Relaxed structures: TaIrO4

Hydrostatic pressure was applied to TaIrO4. The atoms and the lattice relaxed at each pressure.

TaIrO4 (P21/c), unstable to distortion according to a learned potential, relaxed in r2SCAN:
{"group": "P2_1/c", "cell": {"a": 4.993, "b": 4.96, "c": 4.971, "beta": 90.33}, "sites": [["Ir", "2a", 0, 0, 0], ["O", "4e", 0.1666, 0.6584, 0.8453], ["O", "4e", 0.3485, 0.1529, 0.8449], ["Ta", "2d", 0.5, 0, 0.5]]}

TaIrO4 (P21/c), unstable to distortion according to a learned potential, relaxed in r2SCAN+D3(BJ)-ATM:
{"group": "P2_1/c", "cell": {"a": 4.986, "b": 4.953, "c": 4.964, "beta": 90.33}, "sites": [["Ir", "2a", 0, 0, 0], ["O", "4e", 0.1663, 0.6583, 0.8453], ["O", "4e", 0.3485, 0.1527, 0.8451], ["Ta", "2d", 0.5, 0, 0.5]]}

TaIrO4 (P21/c), at 5 GPa, relaxed in r2SCAN:
{"group": "P2_1/c", "cell": {"a": 4.967, "b": 4.932, "c": 4.945, "beta": 90.31}, "sites": [["Ir", "2a", 0, 0, 0], ["O", "4e", 0.1656, 0.6579, 0.8455], ["O", "4e", 0.3487, 0.1521, 0.8458], ["Ta", "2d", 0.5, 0, 0.5]]}

TaIrO4 (P21/c), at 5 GPa, relaxed in PBEsol:
{"group": "P2_1/c", "cell": {"a": 4.957, "b": 4.904, "c": 4.925, "beta": 90.02}, "sites": [["Ir", "2a", 0, 0, 0], ["O", "4e", 0.1646, 0.6598, 0.8419], ["O", "4e", 0.3468, 0.1508, 0.8483], ["Ta", "2d", 0.5, 0, 0.5]]}

TaIrO4 (P21/c), at 5 GPa, relaxed in r2SCAN+D3(BJ)-ATM:
{"group": "P2_1/c", "cell": {"a": 4.961, "b": 4.926, "c": 4.938, "beta": 90.3}, "sites": [["Ir", "2a", 0, 0, 0], ["O", "4e", 0.1654, 0.6579, 0.8455], ["O", "4e", 0.3487, 0.152, 0.846], ["Ta", "2d", 0.5, 0, 0.5]]}

TaIrO4 (P21/c), at 10 GPa, relaxed in r2SCAN:
{"group": "P2_1/c", "cell": {"a": 4.944, "b": 4.907, "c": 4.921, "beta": 90.28}, "sites": [["Ir", "2a", 0, 0, 0], ["O", "4e", 0.1648, 0.6575, 0.8456], ["O", "4e", 0.3489, 0.1514, 0.8465], ["Ta", "2d", 0.5, 0, 0.5]]}

TaIrO4 (P21/c), at 10 GPa, relaxed in PBEsol:
{"group": "P2_1/c", "cell": {"a": 4.935, "b": 4.878, "c": 4.901, "beta": 90.01}, "sites": [["Ir", "2a", 0, 0, 0], ["O", "4e", 0.1638, 0.6592, 0.8423], ["O", "4e", 0.3471, 0.15, 0.8491], ["Ta", "2d", 0.5, 0, 0.5]]}

TaIrO4 (P21/c), at 10 GPa, relaxed in r2SCAN+D3(BJ)-ATM:
{"group": "P2_1/c", "cell": {"a": 4.938, "b": 4.9, "c": 4.914, "beta": 90.27}, "sites": [["Ir", "2a", 0, 0, 0], ["O", "4e", 0.1647, 0.6575, 0.8456], ["O", "4e", 0.3489, 0.1513, 0.8468], ["Ta", "2d", 0.5, 0, 0.5]]}

TaIrO4 (P21/c), at 15 GPa, relaxed in r2SCAN:
{"group": "P2_1/c", "cell": {"a": 4.922, "b": 4.882, "c": 4.898, "beta": 90.26}, "sites": [["Ir", "2a", 0, 0, 0], ["O", "4e", 0.1641, 0.6571, 0.8457], ["O", "4e", 0.3491, 0.1507, 0.8473], ["Ta", "2d", 0.5, 0, 0.5]]}

TaIrO4 (P21/c), at 15 GPa, relaxed in PBEsol:
{"group": "P2_1/c", "cell": {"a": 4.914, "b": 4.854, "c": 4.878, "beta": 90.01}, "sites": [["Ir", "2a", 0, 0, 0], ["O", "4e", 0.1631, 0.1587, 0.6573], ["O", "4e", 0.3474, 0.6493, 0.6502], ["Ta", "2d", 0.5, 0, 0.5]]}

TaIrO4 (P21/c), at 15 GPa, relaxed in r2SCAN+D3(BJ)-ATM:
{"group": "P2_1/c", "cell": {"a": 4.917, "b": 4.876, "c": 4.891, "beta": 90.24}, "sites": [["Ir", "2a", 0, 0, 0], ["O", "4e", 0.1639, 0.657, 0.8457], ["O", "4e", 0.3491, 0.1506, 0.8475], ["Ta", "2d", 0.5, 0, 0.5]]}

TaIrO4 (P21/c), at 20 GPa, relaxed in r2SCAN:
{"group": "P2_1/c", "cell": {"a": 4.902, "b": 4.859, "c": 4.876, "beta": 90.23}, "sites": [["Ir", "2a", 0, 0, 0], ["O", "4e", 0.1634, 0.6567, 0.8459], ["O", "4e", 0.3493, 0.1501, 0.848], ["Ta", "2d", 0.5, 0, 0.5]]}

TaIrO4 (P21/c), at 20 GPa, relaxed in PBEsol:
{"group": "P2_1/c", "cell": {"a": 4.894, "b": 4.831, "c": 4.856, "beta": 90.02}, "sites": [["Ir", "2a", 0, 0, 0], ["O", "4e", 0.1623, 0.1581, 0.6569], ["O", "4e", 0.3477, 0.6485, 0.6496], ["Ta", "2d", 0.5, 0, 0.5]]}

TaIrO4 (P21/c), at 20 GPa, relaxed in r2SCAN+D3(BJ)-ATM:
{"group": "P2_1/c", "cell": {"a": 4.897, "b": 4.853, "c": 4.87, "beta": 90.22}, "sites": [["Ir", "2a", 0, 0, 0], ["O", "4e", 0.1632, 0.6566, 0.846], ["O", "4e", 0.3493, 0.1499, 0.8482], ["Ta", "2d", 0.5, 0, 0.5]]}
